ScAuSn (P63/mmc)

ScAuSn was derived from LiAuSn (P63/mmc) by replacing Li by Sc.

Method
Structure relaxed by r2SCAN in the program VASP. Also run on that structure: all-electron LDA (FLEUR). Relaxed separately: PBEsol (VASP) and the machine-learned potential MACE-MPA-0.

Computing times, on virtual CPUs of a shared Intel Xeon server
Method | k-points | One run
r2SCAN (VASP) | 9×9×6 | not given
r2SCAN (GPAW) | 9×9×6 | 2.3 min on 6 CPUs
PBEsol (VASP) | 9×9×6 | not given
LDA (FLEUR) | 9×9×6 | not given
MACE-MPA-0 | n/a | under 1 s on 1 CPU
One run is the wall time to compute the 6-atom cell from scratch, at fixed geometry with those k-points, plus any analysis of its bands, orbitals and charges, which differs between methods.

A machine-learned potential finds that this structure, once disturbed, distorts and gains at least 79 meV per atom. The density of states is a broadened average over interpolated bands, and can be 20% or more from the value at the Fermi level itself.

Structure
The crystal is hexagonal (P63/mmc). Its primitive cell in extended XYZ format, in Å:
6
Lattice="4.6705 0 0 -2.3353 4.0448 0 0 0 6.5931" pbc="T T T"
Sc 0 0 0
Sc 0 0 3.297
Sn 2.335 1.348 1.648
Sn 0 2.697 4.945
Au 0 2.697 1.648
Au 2.335 1.348 4.945

Properties
Property | Method and value
Formation energy (eV/atom) | r2SCAN gives −0.624, PBEsol gives −0.659, MACE-MPA-0 gives −0.611
Volume per atom (Å³) | r2SCAN gives 20.76, PBEsol gives 20.10, MACE-MPA-0 gives 20.85
Bulk modulus (GPa) | MACE-MPA-0 gives 98
Density of states at E_F (states/eV per atom) | r2SCAN gives 0.77, PBEsol gives 0.83, LDA gives 0.84
Highest phonon at Γ (cm⁻¹) | MACE-MPA-0 gives 197

It has no band gap in r2SCAN, and the states at the Fermi level are mainly Sc d.

Experiment
A sample of this composition has been made, with a cell that fits F-43m (Sebastian et al., 2006).

Stability
At 0 K, local-orbital PBEsol in the program SIESTA finds it unstable, with imaginary vibration at the zone centre (down to 61i cm⁻¹).